Relaxed structures: Rb4O8ICl3

A uniaxial stress strained Rb4O8ICl3 along [010]. Positive strain is tensile. Indices refer to the conventional cell of the ordered crystal (Imm2). The atoms and the rest of the lattice relaxed, so that the only stress is the imposed one.

Rb4O8ICl3 (Imm2), relaxed in r2SCAN (VASP):
{"group": "Imm2", "cell": {"a": 6.449, "b": 15.669, "c": 6.495}, "sites": [["Cl", "2b", 0, 0.5, 0.4638], ["Cl", "4d", 0, 0.2514, 0.5324], ["I", "2a", 0, 0, 0.501], ["O", "4c", 0.1989, 0.5, 0.3223], ["O", "4c", 0.2205, 0, 0.3144], ["O", "8e", 0.1982, 0.2474, 0.6733], ["Rb", "4d", 0, 0.1261, 0.0125], ["Rb", "4d", 0, 0.3729, 0.9894]]}

Rb4O8ICl3 (Imm2), -2% uniaxial strain along [010], relaxed in r2SCAN (VASP):
{"group": "Imm2", "cell": {"a": 6.503, "b": 15.357, "c": 6.498}, "sites": [["Cl", "2a", 0, 0, 0.5346], ["Cl", "4d", 0, 0.2482, 0.4698], ["I", "2b", 0, 0.5, 0.4968], ["O", "4c", 0.1972, 0, 0.6761], ["O", "4c", 0.2184, 0.5, 0.6836], ["O", "8e", 0.1963, 0.2528, 0.3289], ["Rb", "4d", 0, 0.1271, 0.0103], ["Rb", "4d", 0, 0.3738, 0.9868]]}

Rb4O8ICl3 (Imm2), -2% uniaxial strain along [010], relaxed in PBEsol (VASP):
{"group": "Imm2", "cell": {"a": 6.413, "b": 15.374, "c": 6.492}, "sites": [["Cl", "2b", 0, 0.5, 0.4616], ["Cl", "4d", 0, 0.2504, 0.5323], ["I", "2a", 0, 0, 0.5041], ["O", "4c", 0.2013, 0.5, 0.3203], ["O", "4c", 0.2225, 0, 0.3157], ["O", "8e", 0.1998, 0.2467, 0.6733], ["Rb", "4d", 0, 0.1259, 0.0146], ["Rb", "4d", 0, 0.3728, 0.9878]]}

Rb4O8ICl3 (Imm2), -1% uniaxial strain along [010], relaxed in r2SCAN (VASP):
{"group": "Imm2", "cell": {"a": 6.476, "b": 15.514, "c": 6.496}, "sites": [["Cl", "2b", 0, 0.5, 0.4646], ["Cl", "4d", 0, 0.2516, 0.5314], ["I", "2a", 0, 0, 0.502], ["O", "4c", 0.1981, 0.5, 0.323], ["O", "4c", 0.2195, 0, 0.3153], ["O", "8e", 0.1973, 0.2473, 0.6723], ["Rb", "4d", 0, 0.1262, 0.0128], ["Rb", "4d", 0, 0.3729, 0.9896]]}

Rb4O8ICl3 (Imm2), -1% uniaxial strain along [010], relaxed in PBEsol (VASP):
{"group": "Imm2", "cell": {"a": 6.386, "b": 15.531, "c": 6.489}, "sites": [["Cl", "2b", 0, 0.5, 0.4611], ["Cl", "4d", 0, 0.2502, 0.5331], ["I", "2a", 0, 0, 0.5031], ["O", "4c", 0.2022, 0.5, 0.3198], ["O", "4c", 0.2236, 0, 0.3148], ["O", "8e", 0.2007, 0.2469, 0.6742], ["Rb", "4d", 0, 0.1259, 0.0142], ["Rb", "4d", 0, 0.3728, 0.9877]]}

Rb4O8ICl3 (Imm2), +1% uniaxial strain along [010], relaxed in r2SCAN (VASP):
{"group": "Imm2", "cell": {"a": 6.422, "b": 15.827, "c": 6.494}, "sites": [["Cl", "2b", 0, 0.5, 0.4632], ["Cl", "4d", 0, 0.2512, 0.5333], ["I", "2a", 0, 0, 0.5], ["O", "4c", 0.1998, 0.5, 0.3217], ["O", "4c", 0.2216, 0, 0.3135], ["O", "8e", 0.1991, 0.2474, 0.6743], ["Rb", "4d", 0, 0.1261, 0.0121], ["Rb", "4d", 0, 0.3729, 0.9892]]}

Rb4O8ICl3 (Imm2), +1% uniaxial strain along [010], relaxed in PBEsol (VASP):
{"group": "Imm2", "cell": {"a": 6.335, "b": 15.845, "c": 6.484}, "sites": [["Cl", "2b", 0, 0.5, 0.4607], ["Cl", "4d", 0, 0.2501, 0.5342], ["I", "2a", 0, 0, 0.5017], ["O", "4c", 0.2039, 0.5, 0.3192], ["O", "4c", 0.2257, 0, 0.3136], ["O", "8e", 0.2025, 0.2472, 0.6754], ["Rb", "4d", 0, 0.1258, 0.0136], ["Rb", "4d", 0, 0.3728, 0.9875]]}

Rb4O8ICl3 (Imm2), +2% uniaxial strain along [010], relaxed in r2SCAN (VASP):
{"group": "Imm2", "cell": {"a": 6.396, "b": 15.984, "c": 6.493}, "sites": [["Cl", "2b", 0, 0.5, 0.5373], ["Cl", "4d", 0, 0.251, 0.4659], ["I", "2a", 0, 0, 0.5008], ["O", "4c", 0.2006, 0.5, 0.6788], ["O", "4c", 0.2226, 0, 0.6872], ["O", "8e", 0.2, 0.2475, 0.3249], ["Rb", "4d", 0, 0.1261, 0.9882], ["Rb", "4d", 0, 0.3729, 0.011]]}

Rb4O8ICl3 (Imm2), +2% uniaxial strain along [010], relaxed in PBEsol (VASP):
{"group": "Imm2", "cell": {"a": 6.311, "b": 16.002, "c": 6.481}, "sites": [["Cl", "2b", 0, 0.5, 0.5393], ["Cl", "4d", 0, 0.25, 0.4654], ["I", "2a", 0, 0, 0.4988], ["O", "4c", 0.2047, 0.5, 0.6808], ["O", "4c", 0.2267, 0, 0.6868], ["O", "8e", 0.2034, 0.2473, 0.3242], ["Rb", "4d", 0, 0.1258, 0.9867], ["Rb", "4d", 0, 0.3727, 0.0127]]}

Rb4O8ICl3 (Imm2), +2% uniaxial strain along [010], other dimensions held, relaxed in r2SCAN (VASP):
{"group": "Imm2", "cell": {"a": 6.448, "b": 15.984, "c": 6.495}, "sites": [["Cl", "2b", 0, 0.5, 0.5365], ["Cl", "4d", 0, 0.251, 0.4672], ["I", "2a", 0, 0, 0.4993], ["O", "4c", 0.1992, 0.5, 0.6778], ["O", "4c", 0.221, 0, 0.6856], ["O", "8e", 0.1985, 0.2475, 0.3264], ["Rb", "4d", 0, 0.1262, 0.9877], ["Rb", "4d", 0, 0.373, 0.011]]}

Rb4O8ICl3 (Imm2), +2% uniaxial strain along [010], other dimensions held, relaxed in PBEsol (VASP):
{"group": "Imm2", "cell": {"a": 6.36, "b": 16.002, "c": 6.487}, "sites": [["Cl", "2b", 0, 0.5, 0.5388], ["Cl", "4d", 0, 0.2499, 0.4665], ["I", "2a", 0, 0, 0.4974], ["O", "4c", 0.2033, 0.5, 0.68], ["O", "4c", 0.2252, 0, 0.6851], ["O", "8e", 0.2019, 0.2474, 0.3256], ["Rb", "4d", 0, 0.1259, 0.9864], ["Rb", "4d", 0, 0.3729, 0.0127]]}
